Hexagonal CuIO3 from first principles

CuIO3 was modelled from LiIO3 (P63) by replacing Li by Cu.

Method
PBEsol: plane-wave DFT (Quantum ESPRESSO), gave the structure
MACE-MPA-0: machine-learned potential, relaxed for itself

Computing times, on virtual CPUs of a shared server
Method | k-points | One run
PBEsol (Quantum ESPRESSO) | 6×6×6 | 2.2 min on 4 CPUs
MACE-MPA-0 | n/a | under 1 s on 1 CPU
One run is the wall time to compute the 10-atom cell from scratch, at fixed geometry with those k-points, plus any analysis of its bands, orbitals and charges, which differs between methods.

An atom moved by 0.9 Å as the cell relaxed, so its bonds may not be those that it was built with. Spin-orbit coupling is left out of the properties listed below, though the crystal holds I. The formation energy's elemental references include the I2 molecule.

Structure
The crystal is hexagonal (P63). Its primitive cell in extended XYZ format, in Å:
10
Lattice="5.6321 0 0 -2.8161 4.8776 0 0 0 5.1124" pbc="T T T"
Cu 0 0 4.564
Cu 0 0 2.008
O 2.104 3.078 1.936
O 0.712 1.799 4.492
O -1.614 3.361 4.492
O 1.914 0.283 1.936
O 0.902 4.595 4.492
O 4.43 1.517 1.936
I 2.816 1.626 2.871
I 0 3.252 0.315

Cu has 3 O at 1.94 Å; I has 3 O at 1.87 Å.

Properties
Property | PBEsol | MACE-MPA-0
Band gap (eV) | 1.18 | n/a
Formation energy (eV/atom) | −0.414 | −0.509
Volume per atom (Å³) | 14.04 | 15.74
Bulk modulus (GPa) | n/a | 27

In PBEsol the gap is indirect; the valence edge is mainly Cu d; the conduction edge is mainly I p and O p. In VASP, PBEsol gives a formation energy of −0.456 eV/atom. Local-orbital PBE in the program SIESTA disagrees on the formation energy, giving −0.137 eV/atom.

Stability
At 0 K, MACE-MPA-0 finds no imaginary vibration in a supercell of 80 atoms.